Relaxed structures from a DFT study of P on O's site in Ga2O3 (R-3c)

They can include metastable forms and reference structures, such as a clean host or a free molecule. Learned potentials proposed many of the starting structures, and made any amorphous part.

A periodic cell (Ga76O113P, charge +3), relaxed in r2SCAN:
190
Lattice="7.4783 10.0743 4.4812 12.4638 -1.4392 -4.4812 -4.9855 11.5135 -4.4812" pbc="T T T"
O 5.696 10.183 -7.867
O 8.493 11.515 -7.815
O 8.291 8.558 -7.739
Ga 7.399 10.105 -7.157
Ga 10.127 11.72 -6.563
Ga 7.438 7.155 -6.461
Ga 4.989 11.482 -6.433
O 11.922 11.462 -5.71
O 9.22 4.405 -5.587
O 6.482 5.73 -5.605
O 11.473 5.769 -5.58
O 9.147 6.922 -5.624
O 4.21 7.028 -5.625
O 6.739 8.742 -5.601
O 1.745 8.754 -5.617
O 11.736 8.767 -5.591
O 4.026 10.047 -5.609
O 6.828 11.278 -5.607
O 1.76 11.362 -5.614
O 4.279 13.042 -5.579
O 9.205 13.199 -5.649
O 6.504 14.398 -5.61
O 11.492 14.407 -5.61
O 9.206 15.742 -5.61
Ga 10.012 8.302 -4.851
Ga 7.476 12.966 -4.877
Ga 7.478 4.3 -4.768
Ga 12.475 4.317 -4.791
Ga 0.013 8.633 -4.787
Ga 4.9 8.565 -4.785
Ga 2.522 12.931 -4.788
Ga 12.522 13.009 -4.78
Ga 9.968 17.29 -4.796
P 9.687 10.514 -4.713
Ga 12.641 10.119 -4.286
Ga 12.48 1.449 -4.195
Ga 9.959 5.638 -4.161
Ga 4.986 5.719 -4.19
Ga -2.47 10.083 -4.175
Ga 2.501 10.067 -4.198
Ga 5.019 14.359 -4.181
Ga 9.976 14.405 -4.206
Ga 12.441 18.68 -4.223
Ga 7.278 9.798 -4.108
O 8.58 11.235 -3.735
O 10.797 10.282 -3.532
O 8.468 -0.014 -3.359
O 13.224 3.028 -3.383
O 5.975 4.295 -3.367
O 3.248 5.614 -3.37
O 13.207 5.646 -3.371
O 0.758 7.325 -3.361
O 5.725 7.307 -3.374
O 3.458 8.615 -3.368
O 13.442 8.653 -3.375
O 0.766 9.938 -3.374
O 3.273 11.63 -3.371
O -1.715 11.673 -3.351
O 13.259 11.665 -3.358
O 6.074 12.86 -3.391
O 1.031 12.956 -3.406
O 10.947 12.97 -3.361
O 3.295 14.245 -3.355
O 8.237 14.153 -3.351
O -1.72 14.347 -3.427
O 13.238 14.267 -3.364
O 5.768 15.927 -3.359
O 10.723 15.96 -3.375
O 15.717 15.975 -3.377
O 8.457 17.25 -3.376
O 13.453 17.276 -3.362
O 10.717 18.57 -3.38
O 10.76 1.273 -3.334
O 8.25 2.975 -3.346
O 10.966 4.28 -3.346
O 8.234 5.582 -3.344
O 10.691 7.328 -3.35
O 8.41 8.533 -3.26
O -1.512 8.641 -3.333
O 5.654 9.912 -3.327
Ga 14.951 2.97 -2.559
Ga -2.485 7.168 -2.55
Ga 0.052 11.525 -2.602
Ga 9.966 20.136 -2.553
Ga 9.979 2.842 -2.525
Ga 5 2.866 -2.546
Ga 7.422 7.101 -2.479
Ga 2.493 7.178 -2.539
Ga 12.468 7.221 -2.541
Ga 4.978 11.509 -2.512
Ga 14.985 11.511 -2.521
Ga 2.514 15.819 -2.532
Ga 7.496 15.826 -2.543
Ga 12.448 15.824 -2.545
Ga 10.073 11.649 -2.285
Ga 12.46 4.346 -1.958
Ga 0.025 8.626 -1.964
Ga 2.528 12.962 -1.964
Ga 0.02 17.275 -1.952
Ga 9.955 17.256 -1.97
Ga 5.005 -0.012 -1.94
Ga 2.504 4.319 -1.94
Ga 7.497 4.277 -1.936
Ga 4.973 8.607 -1.919
Ga 14.959 8.641 -1.95
Ga 17.462 12.933 -1.932
Ga 12.528 12.976 -1.947
Ga 7.405 13.051 -1.863
Ga 4.999 17.266 -1.925
Ga 9.879 8.541 -1.847
O 11.666 8.551 -1.188
O 9.248 10.209 -1.151
O 1.589 11.481 -1.163
O 6.569 11.492 -1.188
O 4.245 1.562 -1.131
O 1.518 2.87 -1.13
O 6.518 2.853 -1.129
O -0.746 4.178 -1.119
O 4.247 4.183 -1.138
O 9.228 4.151 -1.109
O 6.718 5.849 -1.109
O 1.74 5.884 -1.129
O 11.691 5.906 -1.13
O 16.696 5.89 -1.132
O 8.964 7.122 -1.064
O 4.001 7.18 -1.124
O 13.953 7.216 -1.129
O 1.749 8.5 -1.126
O 6.712 8.486 -1.098
O 16.701 8.497 -1.14
O 4.266 10.201 -1.103
O 14.206 10.2 -1.119
O 16.483 11.499 -1.117
O 11.527 11.555 -1.058
O 4.275 12.816 -1.129
O 9.153 12.825 -1.11
O 14.228 12.811 -1.113
O 1.795 14.531 -1.124
O 11.698 14.501 -1.126
O 6.686 14.569 -1.103
O 4.024 15.84 -1.105
O 8.98 15.809 -1.142
O 1.743 17.135 -1.12
O 6.732 17.145 -1.115
O 4.239 18.847 -1.095
O 6.504 20.152 -1.106
Ga 2.512 1.433 -0.352
Ga 4.982 5.748 -0.295
Ga 9.98 5.704 -0.263
Ga 2.536 10.046 -0.298
Ga 7.486 10.057 -0.29
Ga 12.482 10.057 -0.284
Ga 17.448 10.064 -0.31
Ga 4.965 14.4 -0.262
Ga 9.973 14.404 -0.279
Ga 2.498 18.69 -0.316
Ga 5.033 2.892 0.266
Ga 2.483 7.206 0.285
Ga 7.484 7.177 0.334
Ga 12.46 7.175 0.291
Ga 4.987 11.508 0.313
Ga 14.964 11.496 0.306
Ga 2.518 15.836 0.291
Ga 7.479 15.84 0.304
Ga 9.984 11.492 0.42
O 5.761 4.447 1.119
O 8.479 5.742 1.149
O 3.487 5.789 1.106
O 5.748 7.066 1.128
O 10.737 7.053 1.127
O 13.208 8.747 1.104
O 3.247 8.768 1.114
O 8.254 8.763 1.116
O 10.958 10.045 1.131
O 5.982 10.076 1.115
O 3.253 11.384 1.119
O 8.234 11.375 1.122
O 13.225 11.363 1.126
O 5.76 13.068 1.11
O 10.724 13.081 1.127
O 3.491 14.392 1.127
O 8.46 14.385 1.108
O 5.755 15.69 1.14
Ga 4.987 8.637 1.932
Ga 9.979 8.608 1.966
Ga 7.483 12.954 1.951
Ga 7.482 10.067 2.534
O 6.52 8.633 3.376
O 9.216 9.939 3.371
O 6.737 11.631 3.377

A periodic cell (Ga76O113P, charge +5), relaxed in r2SCAN:
190
Lattice="7.4783 10.0743 4.4812 12.4638 -1.4392 -4.4812 -4.9855 11.5135 -4.4812" pbc="T T T"
Ga 7.442 10.088 -8.327
O 5.647 10.184 -7.893
O 8.287 8.523 -7.818
O 8.466 11.559 -7.837
Ga 10.044 11.648 -6.561
Ga 7.482 7.202 -6.494
Ga 4.892 11.525 -6.522
O 6.535 8.8 -5.736
O 6.675 11.425 -5.726
O 9.208 4.467 -5.617
O 6.501 5.804 -5.596
O 11.459 5.768 -5.603
O 4.19 7.03 -5.623
O 9.168 7.137 -5.591
O 1.738 8.768 -5.599
O 11.657 8.768 -5.59
O 3.999 10.081 -5.608
O 1.73 11.389 -5.609
O 11.672 11.389 -5.607
O 9.201 13.03 -5.599
O 4.224 13.073 -5.616
O 6.499 14.373 -5.616
O 11.479 14.383 -5.625
O 9.217 15.684 -5.618
P 7.211 10.08 -5.102
Ga 7.469 4.329 -4.788
Ga 12.458 4.332 -4.795
Ga 0.003 8.627 -4.789
Ga 4.832 8.565 -4.798
Ga 2.493 12.959 -4.79
Ga 12.477 12.956 -4.779
Ga 9.954 17.26 -4.797
Ga 7.499 13.003 -4.745
Ga 10.018 8.518 -4.631
Ga 12.437 1.517 -4.169
Ga 9.974 5.7 -4.189
Ga 4.989 5.752 -4.194
Ga -2.434 10.053 -4.167
Ga 2.455 10.103 -4.203
Ga 12.456 10.068 -4.193
Ga 4.984 14.387 -4.206
Ga 9.999 14.415 -4.202
Ga 12.391 18.653 -4.187
O 6.116 10.09 -3.747
O 8.412 -0.011 -3.396
O 10.694 1.3 -3.391
O 8.226 3.003 -3.376
O 13.234 3.027 -3.364
O 5.977 4.34 -3.357
O 10.959 4.286 -3.376
O 8.244 5.601 -3.364
O 13.219 5.614 -3.378
O 3.257 5.653 -3.365
O 0.75 7.337 -3.375
O 5.724 7.384 -3.37
O -1.505 8.618 -3.359
O 13.425 8.625 -3.378
O 10.68 9.937 -3.403
O 0.732 9.956 -3.366
O 3.263 11.635 -3.374
O 13.204 11.638 -3.37
O 0.977 12.955 -3.366
O 6.006 12.951 -3.387
O 10.995 13 -3.373
O 3.26 14.235 -3.358
O -1.735 14.318 -3.41
O 8.262 14.274 -3.367
O 13.249 14.266 -3.365
O 5.748 15.94 -3.365
O 10.744 15.976 -3.392
O 15.73 15.971 -3.374
O 8.458 17.265 -3.377
O 13.458 17.266 -3.379
O 10.688 18.577 -3.37
O 10.731 7.264 -3.317
O 8.498 8.546 -3.29
O 3.511 8.686 -3.347
O -1.78 11.661 -3.301
O 8.331 11.688 -3.312
Ga 14.967 2.943 -2.554
Ga 2.456 7.191 -2.552
Ga 7.637 10.081 -2.579
Ga 14.943 11.506 -2.553
Ga 4.968 11.597 -2.558
Ga 10.09 11.576 -2.56
Ga 4.997 2.896 -2.54
Ga 9.956 2.867 -2.547
Ga 7.461 7.108 -2.546
Ga -2.481 7.178 -2.546
Ga 12.495 7.166 -2.54
Ga -0.002 11.523 -2.534
Ga 2.502 15.795 -2.523
Ga 7.476 15.844 -2.546
Ga 12.47 15.822 -2.548
Ga 9.93 20.14 -2.545
Ga 4.985 0.013 -1.956
Ga 7.487 4.301 -1.953
Ga 12.45 4.308 -1.956
Ga -0.013 8.648 -1.954
Ga 14.923 8.638 -1.972
Ga 2.487 12.95 -1.956
Ga 17.433 12.954 -1.954
Ga 9.941 17.257 -1.976
Ga 2.509 4.339 -1.949
Ga 4.906 8.548 -1.891
Ga 10.006 8.532 -1.866
Ga 7.553 13.023 -1.935
Ga 12.494 12.971 -1.945
Ga 4.992 17.245 -1.941
Ga 0.015 17.257 -1.944
O 6.731 8.717 -1.322
O 6.625 11.412 -1.284
O 1.74 8.512 -1.159
O 16.674 8.48 -1.178
O 9.093 10.129 -1.197
O 4.289 10.219 -1.203
O 16.459 11.507 -1.158
O 4.231 1.567 -1.124
O 1.485 2.9 -1.144
O 6.496 2.885 -1.125
O -0.767 4.164 -1.132
O 4.237 4.189 -1.121
O 9.214 4.176 -1.126
O 1.727 5.892 -1.13
O 6.716 5.93 -1.121
O 11.713 5.878 -1.126
O 16.715 5.897 -1.143
O 3.986 7.158 -1.111
O 8.957 7.163 -1.058
O 13.976 7.189 -1.139
O 11.718 8.504 -1.118
O 14.193 10.208 -1.14
O 1.499 11.514 -1.138
O 11.466 11.493 -1.136
O 4.271 12.803 -1.128
O 9.258 12.814 -1.086
O 14.206 12.828 -1.126
O 1.745 14.51 -1.122
O 6.729 14.515 -1.121
O 11.727 14.521 -1.122
O 4.009 15.819 -1.106
O 8.985 15.824 -1.138
O 1.742 17.133 -1.136
O 6.723 17.138 -1.126
O 4.247 18.849 -1.136
O 6.474 20.175 -1.111
Ga 2.512 1.503 -0.358
Ga 4.983 5.74 -0.281
Ga 9.997 5.715 -0.284
Ga 2.478 10.075 -0.329
Ga 12.473 10.068 -0.298
Ga 17.371 10.065 -0.344
Ga 5.002 14.397 -0.293
Ga 9.991 14.424 -0.294
Ga 2.523 18.652 -0.324
Ga 7.458 10.068 -0.085
Ga 5.019 2.895 0.282
Ga 7.528 7.102 0.349
Ga 2.474 7.192 0.279
Ga 12.465 7.184 0.289
Ga 4.928 11.525 0.295
Ga 14.926 11.531 0.28
Ga 10.007 11.571 0.31
Ga 2.513 15.812 0.3
Ga 7.485 15.84 0.282
O 5.759 4.469 1.114
O 8.482 5.706 1.147
O 3.503 5.792 1.121
O 10.732 7.047 1.113
O 5.782 7.136 1.102
O 8.223 8.738 1.14
O 3.235 8.776 1.058
O 13.183 8.77 1.12
O 5.938 10.086 1.126
O 10.882 10.075 1.113
O 3.22 11.373 1.077
O 8.242 11.393 1.137
O 13.188 11.384 1.105
O 5.784 13.02 1.106
O 10.743 13.109 1.133
O 3.494 14.367 1.11
O 8.479 14.415 1.107
O 5.753 15.675 1.124
Ga 4.917 8.632 1.928
Ga 10.004 8.591 1.948
Ga 7.507 13.015 1.936
Ga 7.484 10.074 2.457
O 6.596 8.718 3.497
O 9.119 9.983 3.48
O 6.753 11.516 3.501

A periodic cell (Ga32O47P, charge +5), relaxed in r2SCAN:
80
Lattice="-4.9855 -8.6352 0 -9.971 0 0 -4.9855 -2.8784 -8.9624" pbc="T T T"
Ga -10.005 -5.769 -8.93
Ga -14.955 -8.622 -8.678
Ga -9.954 -8.626 -8.671
Ga -12.439 -4.324 -8.71
Ga -7.551 -4.336 -8.723
O -14.015 -10.078 -7.866
O -16.709 -8.703 -7.902
O -11.707 -8.743 -7.912
O -14.19 -7.027 -7.902
O -6.512 -5.724 -7.909
O -14.173 -4.464 -7.903
O -6.827 -2.731 -7.925
O -8.95 -10.071 -7.843
O -9.259 -7.097 -7.783
O -11.529 -5.723 -7.793
O -9.226 -4.447 -7.78
Ga -5.047 -2.878 -7.796
O -11.749 -2.751 -7.826
Ga -12.478 -7.208 -7.03
Ga -7.485 -7.13 -7.041
Ga -10.006 -2.872 -7.008
Ga -17.359 -9.919 -6.564
Ga -12.578 -10.047 -6.511
Ga -14.946 -5.775 -6.514
Ga -10.032 -5.744 -6.27
O -10.751 -10.198 -5.755
O -5.889 -4.119 -5.78
O -15.749 -10.188 -5.622
O -13.235 -8.478 -5.649
O -8.246 -8.549 -5.608
O -10.989 -7.22 -5.587
O -15.958 -7.146 -5.643
O -8.267 -5.918 -5.599
O -13.271 -5.808 -5.596
O -10.796 -4.161 -5.551
O -8.474 -2.865 -5.604
P -5.211 -2.876 -5.036
Ga -14.966 -8.6 -4.839
Ga -9.944 -8.611 -4.754
Ga -7.598 -4.361 -4.796
Ga -12.471 -4.392 -4.624
Ga -12.452 -7.225 -4.206
Ga -7.463 -7.169 -4.206
Ga -10.003 -2.852 -4.196
O -6.31 -2.885 -3.752
O -11.45 -8.661 -3.388
O -6.448 -8.572 -3.402
O -14.17 -7.347 -3.387
O -9.197 -7.312 -3.384
O -6.719 -5.557 -3.37
O -8.941 -4.265 -3.361
O -11.752 -2.995 -3.376
O -9.205 -1.302 -3.405
O -11.707 -5.658 -3.336
O -3.982 -4.367 -3.277
O -4.166 -1.294 -3.326
Ga -9.959 -5.754 -2.57
Ga -4.977 -5.838 -2.568
Ga -7.511 -1.371 -2.574
Ga -2.397 -1.35 -2.599
Ga -4.846 -2.862 -2.475
Ga -14.934 -8.627 -2.031
Ga -9.929 -8.573 -1.957
Ga -12.422 -4.386 -1.877
Ga -7.536 -4.405 -1.894
O -5.731 -4.253 -1.261
O -8.21 -8.792 -1.151
O -10.69 -4.454 -1.164
O -8.17 -2.732 -1.232
O -5.855 -1.539 -1.241
O -13.206 -8.783 -1.121
O -10.719 -7.068 -1.136
O -5.721 -7.064 -1.113
O -13.481 -5.773 -1.093
O -8.49 -5.791 -1.137
O -3.372 -2.818 -1.141
O -10.935 -1.417 -1.141
Ga -12.432 -7.192 -0.373
Ga -7.505 -7.199 -0.352
Ga -9.957 -2.891 -0.385

A periodic cell (Ga32O47P, charge +7), relaxed in r2SCAN:
80
Lattice="-4.9855 -8.6352 0 -9.971 0 0 -4.9855 -2.8784 -8.9624" pbc="T T T"
Ga -14.907 -8.64 -8.69
Ga -12.415 -4.394 -8.704
Ga -9.995 -8.67 -8.619
Ga -7.429 -4.339 -8.423
O -8.996 -10.182 -7.982
O -16.717 -8.703 -8.003
O -11.603 -2.797 -7.971
O -11.719 -8.812 -7.859
O -11.441 -5.806 -7.856
O -9.177 -4.586 -7.859
O -14.03 -10.089 -7.793
O -9.174 -7.194 -7.767
O -14.19 -7.08 -7.803
O -6.414 -5.754 -7.782
O -14.111 -4.449 -7.778
O -6.764 -2.742 -7.787
Ga -12.447 -7.232 -7.051
Ga -7.401 -7.17 -7.071
Ga -9.892 -3.007 -7.135
Ga -5.024 -2.917 -7.148
Ga -17.4 -10.086 -6.943
Ga -9.926 -5.826 -6.465
Ga -12.486 -10.066 -6.429
Ga -14.928 -5.8 -6.385
O -10.68 -10.168 -5.67
O -13.193 -8.503 -5.598
O -15.988 -7.275 -5.574
O -10.999 -7.129 -5.58
O -8.202 -5.993 -5.61
O -10.611 -4.164 -5.647
O -5.651 -4.167 -5.562
O -8.473 -2.887 -5.617
O -16.066 -10.104 -5.486
O -8.221 -8.961 -5.465
O -13.261 -5.879 -5.498
O -13.183 -2.775 -5.459
Ga -12.28 -4.42 -4.951
Ga -14.884 -8.627 -4.816
Ga -10.079 -8.553 -4.825
Ga -7.471 -4.368 -4.795
P -12.465 -1.511 -4.482
Ga -5.179 -2.765 -4.344
Ga -12.504 -7.199 -4.157
Ga -7.487 -7.169 -4.177
Ga -9.85 -2.942 -4.184
O -6.839 -8.934 -3.475
O -11.751 -2.734 -3.529
O -3.92 -1.592 -3.49
O -11.442 -8.675 -3.383
O -9.22 -7.426 -3.406
O -6.699 -5.661 -3.377
O -8.958 -4.386 -3.39
O -6.725 -3.05 -3.387
O -9.263 -1.322 -3.4
O -14.273 -7.414 -3.35
O -11.829 -5.469 -3.343
Ga -9.937 -5.79 -2.574
Ga -7.46 -1.494 -2.561
Ga -5.151 -6.01 -2.395
Ga -2.514 -1.552 -2.036
Ga -14.893 -8.788 -1.895
Ga -10.004 -8.612 -1.898
Ga -7.485 -4.366 -1.916
Ga -12.362 -4.521 -1.689
O -13.167 -8.877 -1.178
O -10.746 -7.024 -1.216
O -13.533 -5.867 -1.216
O -5.713 -4.552 -1.161
O -5.889 -1.514 -1.21
O -5.808 -7.272 -1.146
O -8.457 -5.829 -1.142
O -10.624 -4.435 -1.146
O -3.249 -2.995 -1.112
O -8.202 -2.784 -1.135
O -8.322 -8.842 -1.013
O -10.924 -1.48 -0.995
Ga -12.471 -7.284 -0.545
Ga -7.511 -7.239 -0.277
Ga -5.002 -2.963 -0.319
Ga -9.88 -2.914 -0.233

A periodic cell (Ga76O113P, charge +7), relaxed in r2SCAN:
190
Lattice="7.4783 10.0743 4.4812 12.4638 -1.4392 -4.4812 -4.9855 11.5135 -4.4812" pbc="T T T"
O 8.411 11.465 -7.96
O 5.666 10.201 -7.867
O 8.28 8.542 -7.786
Ga 7.371 10.069 -7.209
Ga 9.982 11.529 -6.94
Ga 4.93 11.532 -6.473
Ga 7.465 7.184 -6.434
O 6.749 11.442 -5.685
O 9.215 4.496 -5.584
O 6.482 5.743 -5.601
O 4.237 7.038 -5.597
O 1.758 8.746 -5.619
O 6.813 8.824 -5.562
O 11.816 8.835 -5.637
O 4.04 10.062 -5.607
O 1.752 11.364 -5.581
O 4.243 13.077 -5.575
O 11.389 14.35 -5.567
O 6.474 14.448 -5.614
O 9.19 15.624 -5.602
O 11.451 5.845 -5.548
O 9.155 7.127 -5.523
O 11.34 11.538 -5.463
O 9.203 12.646 -5.454
O 9.261 10.211 -5.442
Ga 10.15 8.557 -4.951
Ga 12.432 4.361 -4.793
Ga 0.024 8.612 -4.811
Ga 4.968 8.601 -4.782
Ga 2.504 12.922 -4.766
Ga 12.531 13.03 -4.785
Ga 7.366 13.057 -4.814
Ga 9.954 17.276 -4.785
Ga 7.491 4.337 -4.75
P 9.957 11.483 -4.468
Ga 7.258 10.223 -4.351
Ga 12.417 1.475 -4.229
Ga 4.989 5.75 -4.184
Ga 9.936 5.777 -4.163
Ga -2.483 10.034 -4.223
Ga 2.539 10.051 -4.218
Ga 12.589 10.075 -4.168
Ga 4.943 14.372 -4.164
Ga 9.938 14.487 -4.155
Ga 12.423 18.686 -4.211
O 10.692 10.278 -3.517
O 8.537 11.376 -3.487
O 10.58 12.701 -3.472
O -1.774 14.363 -3.455
O 8.443 -0.008 -3.365
O 10.712 1.315 -3.361
O 5.976 4.325 -3.358
O 10.944 4.353 -3.362
O 3.254 5.629 -3.373
O 13.2 5.64 -3.363
O 0.764 7.311 -3.364
O 5.774 7.327 -3.38
O 3.513 8.627 -3.368
O 13.419 8.626 -3.357
O 0.806 9.878 -3.4
O 5.749 9.955 -3.354
O -1.657 11.612 -3.44
O 13.146 11.699 -3.358
O 6.029 12.898 -3.367
O 8.22 14.173 -3.373
O 5.732 15.927 -3.35
O 10.734 15.959 -3.352
O 8.451 17.224 -3.392
O 10.708 18.554 -3.368
O 8.236 3.024 -3.342
O 13.215 2.962 -3.302
O 8.224 5.656 -3.334
O 10.568 7.554 -3.326
O -1.512 8.646 -3.319
O 3.233 11.636 -3.347
O 0.919 12.968 -3.302
O 3.224 14.245 -3.343
O 13.147 14.229 -3.347
O 15.706 15.988 -3.333
O 13.451 17.298 -3.327
Ga 0.091 11.414 -2.664
Ga 14.982 2.995 -2.629
Ga 2.51 7.199 -2.552
Ga 5.019 2.893 -2.523
Ga 9.972 2.891 -2.542
Ga -2.488 7.186 -2.544
Ga 12.485 7.201 -2.509
Ga 4.963 11.511 -2.502
Ga 14.973 11.521 -2.518
Ga 2.475 15.823 -2.509
Ga 7.461 15.834 -2.52
Ga 12.463 15.838 -2.52
Ga 9.977 20.122 -2.546
Ga 7.317 6.982 -2.356
Ga 12.442 4.352 -1.974
Ga 0.046 8.598 -1.993
Ga 9.96 11.448 -2.011
Ga 5.017 -0.032 -1.918
Ga 7.484 4.233 -1.906
Ga 2.491 4.368 -1.927
Ga 4.969 8.628 -1.933
Ga 14.953 8.638 -1.939
Ga 2.511 12.964 -1.946
Ga 17.437 12.976 -1.92
Ga 4.971 17.248 -1.914
Ga -0.006 17.274 -1.921
Ga 9.97 17.254 -1.946
Ga 12.557 12.946 -1.836
Ga 7.41 13.03 -1.838
Ga 10.029 8.43 -1.645
O 4.237 1.561 -1.154
O 1.483 2.902 -1.17
O 11.664 5.93 -1.158
O 6.739 8.462 -1.175
O 9.166 9.99 -1.168
O 6.555 11.483 -1.169
O 11.651 14.461 -1.173
O 8.974 15.806 -1.15
O 6.486 2.839 -1.087
O -0.762 4.218 -1.111
O 4.228 4.191 -1.11
O 9.209 4.157 -1.101
O 1.717 5.91 -1.1
O 16.671 5.871 -1.115
O 8.912 7.093 -1.11
O 4.006 7.19 -1.131
O 13.963 7.19 -1.122
O 1.752 8.527 -1.136
O 11.766 8.547 -1.114
O 16.684 8.5 -1.142
O 4.247 10.211 -1.122
O 14.198 10.22 -1.14
O 16.465 11.528 -1.118
O 1.472 11.563 -1.119
O 4.25 12.82 -1.122
O 14.248 12.827 -1.094
O 1.739 14.509 -1.108
O 6.681 14.564 -1.104
O 3.976 15.831 -1.092
O 1.703 17.123 -1.069
O 6.713 17.14 -1.121
O 4.214 18.83 -1.104
O 6.498 20.123 -1.125
O 6.697 5.777 -1.037
O 11.519 11.546 -0.998
O 9.129 12.795 -1.013
Ga 2.47 1.44 -0.582
Ga 4.949 5.753 -0.264
Ga 7.442 10.031 -0.269
Ga 2.514 10.078 -0.308
Ga 17.424 10.078 -0.333
Ga 4.949 14.402 -0.26
Ga 9.955 14.415 -0.265
Ga 2.471 18.702 -0.293
Ga 9.967 5.681 -0.243
Ga 12.527 10.078 -0.222
Ga 5.001 2.898 0.282
Ga 2.476 7.24 0.267
Ga 12.476 7.174 0.326
Ga 4.966 11.521 0.316
Ga 14.976 11.522 0.317
Ga 7.465 15.833 0.309
Ga 2.494 15.851 0.328
Ga 7.461 7.162 0.407
Ga 9.992 11.55 0.617
O 3.479 5.83 1.123
O 5.725 7.069 1.138
O 10.711 7.055 1.086
O 8.224 8.746 1.12
O 3.228 8.789 1.11
O 13.218 8.752 1.135
O 10.944 10.044 1.142
O 5.956 10.063 1.098
O 3.211 11.396 1.098
O 8.216 11.362 1.131
O 13.237 11.38 1.144
O 5.726 13.086 1.112
O 3.453 14.409 1.141
O 8.455 14.401 1.12
O 5.737 15.702 1.146
O 5.704 4.443 1.185
O 8.459 5.732 1.161
O 10.747 13.13 1.171
Ga 4.952 8.636 1.941
Ga 7.444 12.975 1.927
Ga 9.962 8.59 1.957
Ga 7.428 10.06 2.54
O 9.193 9.913 3.325
O 6.702 11.652 3.344
O 6.484 8.627 3.38

A periodic cell (Ga32O47P, charge +6, atomic moments summing to 0.6 μB), relaxed in r2SCAN:
80
Lattice="-4.9855 -8.6352 0 -9.971 0 0 -4.9855 -2.8784 -8.9624" pbc="T T T"
Ga -14.928 -8.636 -8.681
Ga -12.45 -4.386 -8.687
Ga -10.012 -8.67 -8.64
Ga -7.449 -4.331 -8.417
O -9.031 -10.178 -7.965
O -16.733 -8.703 -7.98
O -11.616 -2.792 -7.973
O -14.045 -10.082 -7.782
O -11.722 -8.816 -7.826
O -9.202 -7.182 -7.77
O -14.209 -7.076 -7.806
O -11.464 -5.798 -7.838
O -6.442 -5.763 -7.8
O -9.197 -4.576 -7.834
O -14.14 -4.431 -7.76
O -6.775 -2.732 -7.783
Ga -7.437 -7.167 -7.066
Ga -9.915 -2.996 -7.118
Ga -5.049 -2.904 -7.061
Ga -12.465 -7.235 -7.036
Ga -17.427 -10.094 -6.936
Ga -12.474 -10.084 -6.391
Ga -14.948 -5.805 -6.389
Ga -9.97 -5.828 -6.433
O -10.691 -10.283 -5.566
O -13.208 -8.517 -5.585
O -16.008 -7.262 -5.57
O -10.996 -7.183 -5.567
O -8.236 -5.991 -5.606
O -10.667 -4.167 -5.625
O -5.723 -4.21 -5.598
O -8.512 -2.887 -5.611
O -16.06 -10.085 -5.472
O -8.228 -8.933 -5.468
O -13.253 -5.901 -5.531
O -13.153 -2.729 -5.493
Ga -12.354 -4.407 -4.899
Ga -14.903 -8.607 -4.799
Ga -10.1 -8.643 -4.793
Ga -7.506 -4.362 -4.788
P -12.48 -1.484 -4.485
Ga -12.502 -7.204 -4.162
Ga -7.526 -7.157 -4.17
Ga -5.086 -3.016 -4.164
Ga -9.884 -2.925 -4.182
O -6.836 -8.9 -3.479
O -11.772 -2.706 -3.517
O -3.916 -1.538 -3.495
O -11.467 -8.672 -3.357
O -14.277 -7.384 -3.351
O -9.251 -7.425 -3.389
O -6.752 -5.651 -3.366
O -9.003 -4.374 -3.382
O -6.784 -3.059 -3.368
O -9.283 -1.303 -3.383
O -11.823 -5.49 -3.339
Ga -9.963 -5.782 -2.564
Ga -7.483 -1.489 -2.556
Ga -5.114 -5.885 -2.463
Ga -2.531 -1.507 -2.035
Ga -14.908 -8.721 -1.885
Ga -10.026 -8.6 -1.884
Ga -7.51 -4.347 -1.912
Ga -12.409 -4.478 -1.735
O -13.183 -8.855 -1.167
O -5.817 -7.194 -1.17
O -10.76 -7.014 -1.195
O -13.537 -5.839 -1.191
O -5.906 -1.506 -1.197
O -8.48 -5.808 -1.124
O -5.748 -4.524 -1.128
O -10.67 -4.42 -1.147
O -3.257 -2.946 -1.086
O -8.233 -2.767 -1.115
O -8.338 -8.812 -0.998
O -10.937 -1.438 -0.996
Ga -12.487 -7.262 -0.531
Ga -7.51 -7.216 -0.263
Ga -5.016 -2.95 -0.294
Ga -9.922 -2.9 -0.237
